Computed properties of La6BiSe12 (R-3)

La6BiSe12 was derived from La6BiO12 (R-3) by replacing O by Se.

r2SCAN: meta-GGA DFT, gave the structure
HSE06: hybrid DFT, relaxed for itself
PBEsol: plane-wave DFT, relaxed for itself
MACE-MPA-0: machine-learned potential, relaxed for itself

Computing times, on virtual CPUs of a shared Intel Xeon server
Method | k-points | One run
r2SCAN | 5×5×5 | 3.3 min on 6 CPUs
PBEsol | 5×5×5 | 2.8 min on 4 CPUs
r2SCAN (second run) | 5×5×5 | 94 s on 6 CPUs
HSE06 | 5×5×5 | 3.3 min on 16 CPUs
HISS | 5×5×5 | 4 min on 16 CPUs
MACE-MPA-0 | n/a | under 1 s on 1 CPU
One run is the wall time to compute the 19-atom cell from scratch, at fixed geometry with those k-points, plus any analysis of its bands, orbitals and charges, which differs between methods.

HSE06 tends to make a metal's bands too wide and its moments too large, so a GGA is often nearer to measurement. The density of states is a broadened average over interpolated bands, and can be 20% or more from the value at the Fermi level itself.

{"space_group": "R-3 (No. 148, hexagonal axes)", "abc_angstrom": [12.809, 12.809, 12.607], "angles": [90, 90, 120], "sites": [["Se", "18f", 0.0318, 0.2172, 0.3981], ["Se", "18f", 0.2229, 0.1373, 0.1211], ["La", "18f", 0.2919, 0.3978, 0.0358], ["Bi", "3a", 0, 0, 0]]}

At 0 K, r2SCAN finds no imaginary vibration at the zone centre, though MACE-MPA-0 finds it unstable, with imaginary vibration at the zone centre (down to 66i cm⁻¹).

Property | r2SCAN | HSE06 | PBEsol | MACE-MPA-0
Formation energy (eV/atom) | −1.814 | −1.761 | −1.554 | −1.608
Volume per atom (Å³) | 31.42 | 31.25 | 30.16 | 31.24
Density of states within 0.4 eV of E_F (states/eV per atom) | 0.33 | 0.16 | 0.36 | n/a
Highest phonon at Γ (cm⁻¹) | 187 | n/a | 186 | 172

It has no band gap in r2SCAN, and the states at the Fermi level are mainly Se p. It has none in HSE06 or HISS either.